Relaxed structures: HfO2

A uniaxial stress strained HfO2 along [001]. Positive strain is tensile. The atoms and the rest of the lattice relaxed, so that the only stress is the imposed one.

HfO2 (Pbcn), relaxed in PBEsol (Quantum ESPRESSO):
{"group": "Pbcn", "cell": {"a": 4.902, "b": 5.709, "c": 5.206}, "sites": [["Hf", "4c", 0, 0.1784, 0.75], ["O", "8d", 0.2255, 0.1054, 0.077]]}

HfO2 (Pbcn), relaxed in MS-PBEl (VASP):
{"group": "Pbcn", "cell": {"a": 4.897, "b": 5.756, "c": 5.22}, "sites": [["Hf", "4c", 0, 0.1768, 0.75], ["O", "8d", 0.2246, 0.1091, 0.0787]]}

HfO2 (Pbcn), -1.5% uniaxial strain along [001], relaxed in HSE06 (VASP):
{"group": "Pbcn", "cell": {"a": 4.915, "b": 5.714, "c": 5.128}, "sites": [["Hf", "4c", 0, 0.1794, 0.75], ["O", "8d", 0.2247, 0.1059, 0.0787]]}

HfO2 (Pbcn), -1.5% uniaxial strain along [001], relaxed in PBEsol (Quantum ESPRESSO):
{"group": "Pbcn", "cell": {"a": 4.944, "b": 5.704, "c": 5.128}, "sites": [["Hf", "4c", 0, 0.1827, 0.75], ["O", "8d", 0.2259, 0.1026, 0.0766]]}

HfO2 (Pbcn), -1.5% uniaxial strain along [001], relaxed in r2SCAN (VASP):
{"group": "Pbcn", "cell": {"a": 4.919, "b": 5.717, "c": 5.129}, "sites": [["Hf", "4c", 0, 0.1806, 0.75], ["O", "8d", 0.2256, 0.1051, 0.078]]}

HfO2 (Pbcn), -1.5% uniaxial strain along [001], relaxed in MS-PBEl (VASP):
{"group": "Pbcn", "cell": {"a": 4.937, "b": 5.758, "c": 5.142}, "sites": [["Hf", "4c", 0, 0.1807, 0.75], ["O", "8d", 0.225, 0.1068, 0.0785]]}

HfO2 (Pbcn), -0.75% uniaxial strain along [001], relaxed in HSE06 (VASP):
{"group": "Pbcn", "cell": {"a": 4.895, "b": 5.714, "c": 5.167}, "sites": [["Hf", "4c", 0, 0.1775, 0.75], ["O", "8d", 0.2245, 0.107, 0.0787]]}

HfO2 (Pbcn), -0.75% uniaxial strain along [001], relaxed in PBEsol (Quantum ESPRESSO):
{"group": "Pbcn", "cell": {"a": 4.922, "b": 5.707, "c": 5.167}, "sites": [["Hf", "4c", 0, 0.1804, 0.75], ["O", "8d", 0.2256, 0.104, 0.0769]]}

HfO2 (Pbcn), -0.75% uniaxial strain along [001], relaxed in r2SCAN (VASP):
{"group": "Pbcn", "cell": {"a": 4.898, "b": 5.718, "c": 5.168}, "sites": [["Hf", "4c", 0, 0.1785, 0.75], ["O", "8d", 0.2254, 0.1064, 0.0781]]}

HfO2 (Pbcn), -0.75% uniaxial strain along [001], relaxed in MS-PBEl (VASP):
{"group": "Pbcn", "cell": {"a": 4.917, "b": 5.757, "c": 5.181}, "sites": [["Hf", "4c", 0, 0.1787, 0.75], ["O", "8d", 0.2248, 0.1079, 0.0786]]}

HfO2 (Pbcn), +0.75% uniaxial strain along [001], relaxed in HSE06 (VASP):
{"group": "Pbcn", "cell": {"a": 4.854, "b": 5.715, "c": 5.245}, "sites": [["Hf", "4c", 0, 0.1735, 0.75], ["O", "8d", 0.2241, 0.1095, 0.0788]]}

HfO2 (Pbcn), +0.75% uniaxial strain along [001], relaxed in PBEsol (Quantum ESPRESSO):
{"group": "Pbcn", "cell": {"a": 4.88, "b": 5.712, "c": 5.245}, "sites": [["Hf", "4c", 0, 0.1761, 0.75], ["O", "8d", 0.2252, 0.1069, 0.0773]]}

HfO2 (Pbcn), +0.75% uniaxial strain along [001], relaxed in r2SCAN (VASP):
{"group": "Pbcn", "cell": {"a": 4.856, "b": 5.721, "c": 5.246}, "sites": [["Hf", "4c", 0, 0.1744, 0.75], ["O", "8d", 0.2251, 0.109, 0.0783]]}

HfO2 (Pbcn), +0.75% uniaxial strain along [001], relaxed in MS-PBEl (VASP):
{"group": "Pbcn", "cell": {"a": 4.878, "b": 5.755, "c": 5.259}, "sites": [["Hf", "4c", 0, 0.1749, 0.75], ["O", "8d", 0.2243, 0.1103, 0.0788]]}

HfO2 (Pbcn), +1.5% uniaxial strain along [001], relaxed in HSE06 (VASP):
{"group": "Pbcn", "cell": {"a": 4.833, "b": 5.716, "c": 5.284}, "sites": [["Hf", "4c", 0, 0.1715, 0.75], ["O", "8d", 0.2239, 0.1108, 0.0788]]}

HfO2 (Pbcn), +1.5% uniaxial strain along [001], relaxed in PBEsol (Quantum ESPRESSO):
{"group": "Pbcn", "cell": {"a": 4.858, "b": 5.715, "c": 5.284}, "sites": [["Hf", "4c", 0, 0.1739, 0.75], ["O", "8d", 0.225, 0.1083, 0.0775]]}

HfO2 (Pbcn), +1.5% uniaxial strain along [001], relaxed in r2SCAN (VASP):
{"group": "Pbcn", "cell": {"a": 4.835, "b": 5.722, "c": 5.285}, "sites": [["Hf", "4c", 0, 0.1724, 0.75], ["O", "8d", 0.2249, 0.1102, 0.0784]]}

HfO2 (Pbcn), +1.5% uniaxial strain along [001], relaxed in MS-PBEl (VASP):
{"group": "Pbcn", "cell": {"a": 4.858, "b": 5.754, "c": 5.298}, "sites": [["Hf", "4c", 0, 0.1729, 0.75], ["O", "8d", 0.2241, 0.1115, 0.0788]]}

HfO2 (Pbcn), +1.5% uniaxial strain along [001], other dimensions held, relaxed in HSE06 (VASP):
{"group": "Pbcn", "cell": {"a": 4.874, "b": 5.715, "c": 5.284}, "sites": [["Hf", "4c", 0, 0.172, 0.75], ["O", "8d", 0.2229, 0.1113, 0.0792]]}

HfO2 (Pbcn), +1.5% uniaxial strain along [001], other dimensions held, relaxed in PBEsol (Quantum ESPRESSO):
{"group": "Pbcn", "cell": {"a": 4.902, "b": 5.709, "c": 5.284}, "sites": [["Hf", "4c", 0, 0.1746, 0.75], ["O", "8d", 0.2238, 0.1089, 0.0779]]}

HfO2 (Pbcn), +1.5% uniaxial strain along [001], other dimensions held, relaxed in r2SCAN (VASP):
{"group": "Pbcn", "cell": {"a": 4.877, "b": 5.72, "c": 5.285}, "sites": [["Hf", "4c", 0, 0.1729, 0.75], ["O", "8d", 0.2237, 0.1109, 0.0789]]}

HfO2 (Pbcn), +1.5% uniaxial strain along [001], other dimensions held, relaxed in MS-PBEl (VASP):
{"group": "Pbcn", "cell": {"a": 4.897, "b": 5.756, "c": 5.298}, "sites": [["Hf", "4c", 0, 0.1733, 0.75], ["O", "8d", 0.2231, 0.1121, 0.0793]]}
